Crystal record: Cs3Br2Cl (P-3m1)

Cs3Br2Cl was built from CsCl (Pm-3m) by replacing 66.7% of the Cl by Br in an ordered pattern.

PBEsol: plane-wave DFT (VASP), gave the structure
PET-OMAD-S: machine-learned potential, relaxed for itself
LDA: plane-wave DFT (Quantum ESPRESSO), relaxed for itself

Computing times, on virtual CPUs of a shared server
Method | k-points | One run
PBEsol (VASP) | 5×5×4 | not given
LDA (Quantum ESPRESSO) | 5×5×4 | 2.3 min on 1 CPU
PET-OMAD-S | n/a | under 1 s on 1 CPU
One run is the wall time to compute the 6-atom cell from scratch, at fixed geometry with those k-points, plus any analysis of its bands, orbitals and charges, which differs between methods.

The formation energy's elemental references include the Br2 molecule. The thermal expansion is from quasi-harmonic theory to first order, for the perfect crystal. Against 85 measured crystals, PBEsol's mean coefficient was typically 8% off in insulators and 12% in metals, mostly too low, and one time in ten a quarter off or more. The phonons were computed in supercells, with k-meshes of their own.

Property | Method and value
Band gap (eV) | PBEsol gives 4.65, LDA gives 4.65
Formation energy (eV/atom) | PBEsol gives −1.924, LDA gives −2.106
Volume per atom (Å³) | PBEsol gives 36.86, PET-OMAD-S gives 36.64, LDA gives 33.96
Mean linear thermal expansion coefficient at 300 K (10⁻⁶/K) | PBEsol gives 51.3

In PBEsol the gap is direct in this ordered cell; the valence edge is mainly Br p and Cl p; the conduction edge is mainly Cs s and Br s.

At 0 K, PBEsol finds no imaginary vibration at the zone centre. Its PBEsol energy of mixing from CsCl and CsBr in the Pm-3m structure is +6 meV/atom.

data_Cs3Br2Cl
_symmetry_space_group_name_H-M 'P-3m1'
_symmetry_Int_Tables_number 164
_cell_length_a 5.925
_cell_length_b 5.925
_cell_length_c 7.273
_cell_angle_alpha 90
_cell_angle_beta 90
_cell_angle_gamma 120
loop_
_atom_site_label
_atom_site_fract_x
_atom_site_fract_y
_atom_site_fract_z
Cl1 0 0 0.5
Br1 0.3333 0.6667 0.1655
Cs1 0.6667 0.3333 0.3403
Cs2 0 0 0